Relaxed structures: In4Ga3AlN8

In In4Ga3AlN8, every Al atom was replaced by B or Sc. Each began in the structure of In4Ga3AlN8, and the atoms and the lattice relaxed within its symmetry.

In4Ga3AlN8 (Pm), relaxed in PBE (VASP):
{"group": "Pm", "cell": {"a": 5.878, "b": 3.377, "c": 11.029, "beta": 90.15}, "sites": [["Al", "1b", 0.8364, 0.5, 0.2422], ["Ga", "1a", 0.6701, 0, 0.0078], ["Ga", "1b", 0.159, 0.5, 0.4942], ["Ga", "1b", 0.1674, 0.5, 0.0021], ["In", "1a", 0.3273, 0, 0.2479], ["In", "1a", 0.3333, 0, 0.7509], ["In", "1a", 0.6715, 0, 0.489], ["In", "1b", 0.8342, 0.5, 0.7565], ["N", "1a", 0.3163, 0, 0.5492], ["N", "1a", 0.3337, 0, 0.0519], ["N", "1a", 0.6655, 0, 0.8296], ["N", "1a", 0.6931, 0, 0.291], ["N", "1b", 0.1341, 0.5, 0.3148], ["N", "1b", 0.1683, 0.5, 0.8261], ["N", "1b", 0.8384, 0.5, 0.0664], ["N", "1b", 0.8514, 0.5, 0.5606]]}

In4Ga3ScN8 (Pm), held on the lattice of In4Ga3AlN8, relaxed in PBE (VASP):
{"group": "Pm", "cell": {"a": 5.878, "b": 3.377, "c": 11.029, "beta": 90.15}, "sites": [["Ga", "1a", 0.6676, 0, 0], ["Ga", "1b", 0.1655, 0.5, 0.4984], ["Ga", "1b", 0.1675, 0.5, 0.9987], ["In", "1a", 0.3269, 0, 0.2475], ["In", "1a", 0.3315, 0, 0.7505], ["In", "1a", 0.6689, 0, 0.4963], ["In", "1b", 0.8359, 0.5, 0.7563], ["N", "1a", 0.3162, 0, 0.5533], ["N", "1a", 0.3331, 0, 0.0508], ["N", "1a", 0.6636, 0, 0.8241], ["N", "1a", 0.6726, 0, 0.3022], ["N", "1b", 0.1547, 0.5, 0.3217], ["N", "1b", 0.1696, 0.5, 0.8247], ["N", "1b", 0.8363, 0.5, 0.0513], ["N", "1b", 0.8556, 0.5, 0.5612], ["Sc", "1b", 0.8346, 0.5, 0.2431]]}
